Relaxed structures: Mg3Y3CuZnAl

One point defect at a time was put into Mg3Y3CuZnAl: Al-on-Mg antisite; Y vacancy. The perfect cell has 27 atoms. Its lattice was held, and the atoms relaxed.

Mg3Y3CuZnAl (P-6), relaxed in r2SCAN:
{"group": "P-6", "cell": {"a": 7.61, "c": 4.047}, "sites": [["Al", "1f", "2/3", "1/3", 0.5], ["Cu", "1a", 0, 0, 0], ["Mg", "3k", 0.2418, 0.0022, 0.5], ["Y", "3j", 0.0078, 0.596, 0], ["Zn", "1d", "1/3", "2/3", 0.5]]}

Mg3Y3CuZnAl (P-6), relaxed in PBEsol:
{"group": "P-6", "cell": {"a": 7.536, "c": 4.01}, "sites": [["Al", "1f", "2/3", "1/3", 0.5], ["Cu", "1a", 0, 0, 0], ["Mg", "3k", 0.2429, 0.0016, 0.5], ["Y", "3j", 0.0082, 0.5973, 0], ["Zn", "1d", "1/3", "2/3", 0.5]]}

A neutral Al-on-Mg antisite in Mg3Y3CuZnAl (P-6), 27-atom cell, relaxed in r2SCAN:
27
Lattice="3.8051 6.5906 -4.047 3.8051 -6.5906 -4.047 -7.6101 0 -4.047" pbc="T T T"
Mg -1.815 0.04 -10.151
Mg 0.899 1.573 -10.171
Mg 0.9 -1.583 -10.031
Y -1.644 -2.625 -8.102
Y 3.122 0.001 -8.109
Cu -0.022 0.057 -8.085
Y -1.529 2.742 -8.072
Al -0.016 -4.387 -6.138
Zn -3.853 -2.216 -6.077
Zn 3.801 -2.159 -6.091
Mg 0.9 -1.576 -6.146
Al 3.839 2.24 -6.062
Mg -1.821 0.016 -6.012
Mg 0.935 1.573 -6.027
Al -3.8 2.2 -6.012
Zn 0.006 4.395 -6.047
Y 2.257 -3.835 -4.081
Y -4.553 -0.105 -4.07
Y -1.593 -2.688 -4.042
Cu 0.067 -0.107 -3.979
Y 3.104 -0.043 -4.009
Y -1.47 2.706 -4.035
Y 2.256 3.939 -4.043
Al 0.893 -1.621 -2.03
Mg -1.827 -0.01 -2.05
Mg 0.933 1.566 -2.015
Cu 0.031 -0.092 -0.076

A neutral Al-on-Mg antisite in Mg3Y3CuZnAl (P-6), 27-atom cell, relaxed in PBEsol:
27
Lattice="3.7681 6.5265 -4.0098 3.7681 -6.5265 -4.0098 -7.5362 0 -4.0098" pbc="T T T"
Mg -1.81 0.038 -10.057
Mg 0.89 1.571 -10.08
Mg 0.899 -1.574 -9.939
Y -1.63 -2.584 -8.027
Y 3.083 0.004 -8.037
Cu -0.023 0.059 -8.011
Y -1.508 2.707 -7.99
Al -0.016 -4.346 -6.096
Mg 0.902 -1.569 -6.09
Zn -3.82 -2.198 -6.017
Zn 3.766 -2.137 -6.04
Mg -1.814 0.011 -5.953
Mg 0.932 1.568 -5.97
Al 3.803 2.216 -6.002
Zn 0.01 4.352 -5.99
Al -3.764 2.179 -5.946
Y 2.237 -3.803 -4.048
Y -1.569 -2.659 -4.007
Y -4.522 -0.113 -4.035
Y 3.064 -0.047 -3.967
Y -1.443 2.673 -4.001
Y 2.24 3.909 -4.003
Cu 0.068 -0.105 -3.945
Al 0.895 -1.615 -2.01
Mg -1.822 -0.013 -2.035
Mg 0.926 1.566 -1.995
Cu 0.027 -0.089 -0.074

A neutral Y vacancy in Mg3Y3CuZnAl (P-6), 27-atom cell, relaxed in r2SCAN:
26
Lattice="3.8051 6.5906 -4.047 3.8051 -6.5906 -4.047 -7.6101 0 -4.047" pbc="T T T"
Mg 0.921 1.611 -9.989
Mg -1.813 0.052 -9.914
Y -1.547 -2.81 -8.212
Cu 0.196 -0.257 -8.139
Y 3.174 -0.003 -7.981
Al -3.706 2.215 -6.494
Mg -1.797 -0.005 -6.278
Mg -2.824 4.989 -6.289
Zn -3.729 -2.219 -6.072
Mg 0.87 -1.646 -6.056
Mg 0.859 1.604 -6.132
Zn -0.047 4.455 -6.121
Al -0.018 -4.383 -6.042
Zn 3.732 -2.255 -6.027
Al 3.869 2.213 -5.676
Y -4.374 0.102 -4.177
Cu -0.106 0.006 -4.098
Y -1.595 2.73 -4.107
Y 2.046 4.025 -4.053
Cu 3.751 -6.453 -3.993
Y 2.22 -3.885 -3.963
Y 2.922 -0.194 -4.031
Y -1.45 -2.642 -3.913
Mg 0.863 1.569 -2.098
Mg -1.834 0.079 -2.024
Mg 0.933 -1.603 -1.791

A neutral Y vacancy in Mg3Y3CuZnAl (P-6), 27-atom cell, relaxed in PBEsol:
26
Lattice="3.7681 6.5265 -4.0098 3.7681 -6.5265 -4.0098 -7.5362 0 -4.0098" pbc="T T T"
Mg 0.907 1.605 -9.874
Mg -1.806 0.048 -9.808
Y -1.52 -2.792 -8.143
Cu 0.204 -0.278 -8.069
Y 3.148 -0.013 -7.898
Al -3.672 2.195 -6.455
Mg -2.783 4.935 -6.251
Mg -1.785 -0.013 -6.233
Mg 0.846 1.599 -6.091
Zn -0.045 4.415 -6.085
Al -0.019 -4.342 -5.977
Zn -3.692 -2.196 -6
Zn 3.694 -2.242 -5.964
Mg 0.872 -1.642 -5.993
Al 3.818 2.191 -5.616
Cu -0.102 0.006 -4.063
Y -4.335 0.117 -4.146
Y -1.584 2.7 -4.08
Cu 3.706 -6.376 -3.953
Y 2.887 -0.201 -3.993
Y 2.018 4.009 -4.017
Y 2.199 -3.85 -3.912
Y -1.426 -2.607 -3.871
Mg 0.857 1.566 -2.088
Mg -1.824 0.08 -2.007
Mg 0.937 -1.594 -1.76
